Relaxed structures: Sb4SeTe5

In Sb4SeTe5, every Sb atom was replaced by Sc, Ga or Bi. Each began in the structure of Sb4SeTe5, and the atoms and the lattice relaxed within its symmetry.

Bi4SeTe5 (R-3m), relaxed in rev-vdW-DF2 (VASP):
{"group": "R-3m", "cell": {"a": 4.377, "c": 61.024}, "sites": [["Bi", "6c", 0, 0, 0.2005], ["Bi", "6c", 0, 0, 0.3034], ["Se", "3a", 0, 0, 0], ["Te", "3b", 0, 0, 0.5], ["Te", "6c", 0, 0, 0.1041], ["Te", "6c", 0, 0, 0.392]]}

Ga4SeTe5 (C2/m), held on the lattice of Sb4SeTe5, relaxed in rev-vdW-DF2 (VASP):
{"group": "C2/m", "cell": {"a": 7.401, "b": 4.273, "c": 20.219, "beta": 97.04}, "sites": [["Ga", "4i", 0.195, 0.5, 0.0865], ["Ga", "4i", 0.1986, 0, 0.5947], ["Se", "2a", 0, 0, 0], ["Te", "2d", 0, 0.5, 0.5], ["Te", "4i", 0.1121, 0, 0.3377], ["Te", "4i", 0.1161, 0.5, 0.8472]]}
